Relaxed structures: Mn2IrGe

Films of Mn2IrGe with (110) faces were cut to different thicknesses. Each has the bulk's composition, and bare surfaces. The in-plane lattice was held at the bulk's, and all atoms relaxed.

The (110) surface of Mn2IrGe (F-43m), 4.1 Å film, spin-polarized, relaxed in PBEsol:
8
Lattice="5.8541 0 0 0 4.1395 0 0 0 15.0698" pbc="T T F"
Mn 1.338 0 6.109
Ge 4.457 0 6.219
Mn 3.057 2.07 6.579
Ir 5.783 2.07 6.784
Ir 2.856 0 8.286
Mn 0.13 0 8.491
Ge 1.53 2.07 8.851
Mn 4.265 2.07 8.961

The (110) surface of Mn2IrGe (F-43m), 6.2 Å film, spin-polarized, relaxed in PBEsol:
12
Lattice="5.8541 0 0 0 4.1395 0 0 0 17.1395" pbc="T T F"
Mn 1.431 0 6.335
Ge 4.403 0 6.288
Mn 3.024 2.07 6.422
Ir 5.828 2.07 6.647
Ir 2.944 0 8.57
Mn 5.763 0 8.57
Ge 1.524 2.07 8.57
Mn 4.304 2.07 8.57
Ir 5.828 2.07 10.492
Mn 3.024 2.07 10.717
Mn 1.431 0 10.805
Ge 4.403 0 10.852
